Relaxed structures: TaPt2S2Se4

Sheets with different numbers of layers were taken from layered TaPt2S2Se4, stacked as in the bulk. Each sheet stands free in vacuum, and its atoms and in-plane lattice relaxed.

A sheet of TaPt2S2Se4 (Cm), 1 layer, relaxed in r2SCAN+D3(BJ):
9
Lattice="3.5647 0 0 -1.7824 9.08 0 0 0 16.4123" pbc="T T F"
Se 0 2.036 6.543
Se 0 8.103 6.825
Se 1.782 4.934 6.966
Ta 0 0.304 8.298
Pt 1.782 2.813 8.269
Pt 0 6.062 8.272
S 1.782 7.115 9.474
Se 0 3.975 9.681
S 1.782 0.977 9.852

A sheet of TaPt2S2Se4 (Cm), 1 layer, relaxed in rVV10:
9
Lattice="3.6234 0 0 -1.8117 9.2151 0 0 0 16.4123" pbc="T T F"
Se 0 2.044 6.491
Se 0 8.248 6.801
Se 1.812 5.004 6.937
Ta 0 0.328 8.314
Pt 1.812 2.832 8.277
Pt 0 6.161 8.268
S 1.812 7.24 9.484
Se 0 4.036 9.717
S 1.812 0.968 9.891

A sheet of TaPt2S2Se4 (Cm), 2 layers, relaxed in r2SCAN+D3(BJ):
18
Lattice="3.579 0 0 -1.7895 9.0792 0 0 0 22.0857" pbc="T T F"
Se 0 2.059 6.524
Se 0 8.119 6.809
Se 1.79 4.963 6.992
Ta 0 0.328 8.274
Pt 1.79 2.802 8.26
Pt 0 6.094 8.29
S 1.79 7.164 9.465
Se 0 3.979 9.684
S 1.79 0.938 9.829
Se 1.79 5.063 12.216
Se 0 2.117 12.546
Se 0 7.964 12.604
Pt 0 0.026 13.902
Ta 1.79 3.366 14.033
Pt 0 5.826 13.978
S 1.79 1.065 15.125
Se 1.79 7.016 15.311
S 0 4.012 15.579

A sheet of TaPt2S2Se4 (Cm), 2 layers, relaxed in rVV10:
18
Lattice="3.6452 0 0 -1.8226 9.2549 0 0 0 22.0857" pbc="T T F"
Se 0 2.074 6.489
Se 0 8.295 6.788
Se 1.823 5.054 6.968
Ta 0 0.343 8.291
Pt 1.823 2.828 8.264
Pt 0 6.217 8.287
S 1.823 7.314 9.476
Se 0 4.047 9.708
S 1.823 0.916 9.871
Se 1.823 5.154 12.192
Se 0 2.187 12.522
Se 0 8.126 12.562
Pt 0 0.041 13.885
Pt 0 5.932 13.986
Ta 1.823 3.443 14.053
S 1.823 1.103 15.127
Se 1.823 7.165 15.335
S 0 4.074 15.614
